Relaxed structures: NbMoAl10

One point defect at a time was put into NbMoAl10: Nb-on-Al antisite (site 1 of 5); Al vacancy (site 3 of 5); Al vacancy (site 5 of 5). The perfect cell has 36 atoms. Its lattice was held, and the atoms relaxed.

NbMoAl10 (P312), relaxed in r2SCAN (VASP):
{"group": "P312", "cell": {"a": 4.909, "c": 8.919}, "sites": [["Al", "1a", 0, 0, 0], ["Al", "1b", 0, 0, 0.5], ["Al", "1d", "1/3", "2/3", 0.5], ["Al", "1e", "2/3", "1/3", 0], ["Al", "6l", 0.3368, 0.0057, 0.2517], ["Mo", "1f", "2/3", "1/3", 0.5], ["Nb", "1c", "1/3", "2/3", 0]]}

A neutral Nb-on-Al antisite (site 1 of 5) in NbMoAl10 (P312), 36-atom cell, relaxed in r2SCAN (VASP):
36
Lattice="-7.3642 4.2517 0 0 -8.5035 0 -2.4547 4.2517 8.9189" pbc="T T T"
Nb -7.355 -1.44 0.028
Al -0.042 -0.023 0.024
Al -2.45 1.382 0.007
Nb -4.919 2.835 0.008
Al -2.387 -4.281 0.051
Al -3.276 -5.698 2.246
Al -5.719 -1.428 2.243
Al -0.826 -1.437 2.242
Al -3.254 0.014 2.226
Al -5.766 1.422 2.227
Al -0.843 -7.086 2.258
Al -5.745 -4.212 2.251
Al -0.811 -4.237 2.253
Al -3.322 -2.843 2.255
Al -4.836 0.028 4.41
Mo -7.381 1.425 4.438
Mo -2.441 1.442 4.429
Al -4.921 2.864 4.449
Al -2.489 -4.24 4.452
Mo -4.951 -2.769 4.494
Al -7.39 -1.411 4.471
Al -2.454 -1.411 4.473
Al -7.381 4.27 4.458
Al -4.028 1.438 6.63
Al -8.989 7.091 6.642
Al -4.053 -1.462 6.714
Nb -6.435 0.016 6.671
Al -8.962 1.378 6.709
Al -6.59 2.822 6.664
Al -9.005 4.274 6.679
Al -4.09 4.268 6.672
Al -6.534 5.665 6.692
Al -7.398 1.416 8.911
Al -2.468 1.409 8.898
Nb -4.948 2.78 8.89
Al -7.373 4.239 8.915

A neutral Nb-on-Al antisite (site 1 of 5) in NbMoAl10 (P312), 36-atom cell, relaxed in PBEsol (VASP):
36
Lattice="-7.3762 4.2587 0 0 -8.5173 0 -2.4587 4.2587 8.924" pbc="T T T"
Al -2.395 -4.288 0.048
Nb -7.367 -1.443 0.027
Al -0.042 -0.022 0.025
Al -2.453 1.382 0.008
Nb -4.928 2.841 0.005
Al -3.287 -5.713 2.245
Al -5.735 -1.436 2.245
Al -0.832 -1.444 2.246
Al -3.254 0.01 2.231
Al -5.778 1.431 2.229
Al -0.845 -7.089 2.263
Al -5.749 -4.22 2.251
Al -0.805 -4.245 2.254
Al -3.331 -2.84 2.255
Al -4.851 0.03 4.416
Mo -7.394 1.428 4.442
Mo -2.446 1.445 4.432
Al -4.928 2.872 4.45
Al -2.494 -4.247 4.452
Mo -4.959 -2.773 4.495
Al -7.397 -1.405 4.48
Al -2.459 -1.416 4.478
Al -7.393 4.279 4.464
Al -4.039 1.447 6.632
Al -8.995 7.102 6.643
Al -4.061 -1.468 6.719
Nb -6.445 0.012 6.681
Al -8.968 1.38 6.712
Al -6.591 2.813 6.664
Al -9.026 4.279 6.682
Al -4.103 4.274 6.674
Al -6.541 5.686 6.695
Al -7.408 1.414 8.911
Al -2.473 1.413 8.9
Nb -4.956 2.784 8.896
Al -7.384 4.244 8.917

A neutral Al vacancy (site 3 of 5) in NbMoAl10 (P312), 36-atom cell, relaxed in r2SCAN (VASP):
{"group": "R32", "cell": {"a": 8.503, "c": 26.757}, "sites": [["Al", "6c", 0, 0, 0.3339], ["Al", "9d", 0, 0.3435, 0], ["Al", "9e", 0, 0.3309, 0.5], ["Al", "9e", 0, 0.664, 0.5], ["Al", "18f", 0.0969, 0.2176, 0.916], ["Al", "18f", 0.1053, 0.8854, 0.2496], ["Al", "18f", 0.1087, 0.8892, 0.5824], ["Mo", "3b", 0, 0, 0.5], ["Mo", "6c", 0, 0, 0.1667], ["Nb", "9d", 0, 0.6841, 0]]}

A neutral Al vacancy (site 3 of 5) in NbMoAl10 (P312), 36-atom cell, relaxed in PBEsol (VASP):
{"group": "R32", "cell": {"a": 8.517, "c": 26.772}, "sites": [["Al", "6c", 0, 0, 0.3339], ["Al", "9d", 0, 0.3427, 0], ["Al", "9e", 0, 0.3312, 0.5], ["Al", "9e", 0, 0.6639, 0.5], ["Al", "18f", 0.097, 0.2167, 0.9162], ["Al", "18f", 0.1045, 0.885, 0.2495], ["Al", "18f", 0.1077, 0.8886, 0.5824], ["Mo", "3b", 0, 0, 0.5], ["Mo", "6c", 0, 0, 0.1667], ["Nb", "9d", 0, 0.6831, 0]]}

A neutral Al vacancy (site 5 of 5) in NbMoAl10 (P312), 36-atom cell, relaxed in r2SCAN (VASP):
{"group": "R32", "cell": {"a": 8.503, "c": 26.757}, "sites": [["Al", "6c", 0, 0, 0.1666], ["Al", "9d", 0, 0.3318, 0], ["Al", "9d", 0, 0.6655, 0], ["Al", "9e", 0, 0.6727, 0.5], ["Al", "18f", 0.1081, 0.5514, 0.9158], ["Al", "18f", 0.1087, 0.5547, 0.5827], ["Al", "18f", 0.109, 0.2229, 0.5812], ["Mo", "9e", 0, 0.3461, 0.5], ["Nb", "3a", 0, 0, 0], ["Nb", "6c", 0, 0, 0.334]]}

A neutral Al vacancy (site 5 of 5) in NbMoAl10 (P312), 36-atom cell, relaxed in PBEsol (VASP):
{"group": "R32", "cell": {"a": 8.517, "c": 26.772}, "sites": [["Al", "6c", 0, 0, 0.1665], ["Al", "9d", 0, 0.3318, 0], ["Al", "9d", 0, 0.6656, 0], ["Al", "9e", 0, 0.6745, 0.5], ["Al", "18f", 0.1067, 0.221, 0.5807], ["Al", "18f", 0.1087, 0.2242, 0.2492], ["Al", "18f", 0.1094, 0.5549, 0.5827], ["Mo", "9e", 0, 0.3474, 0.5], ["Nb", "3a", 0, 0, 0], ["Nb", "6c", 0, 0, 0.3341]]}
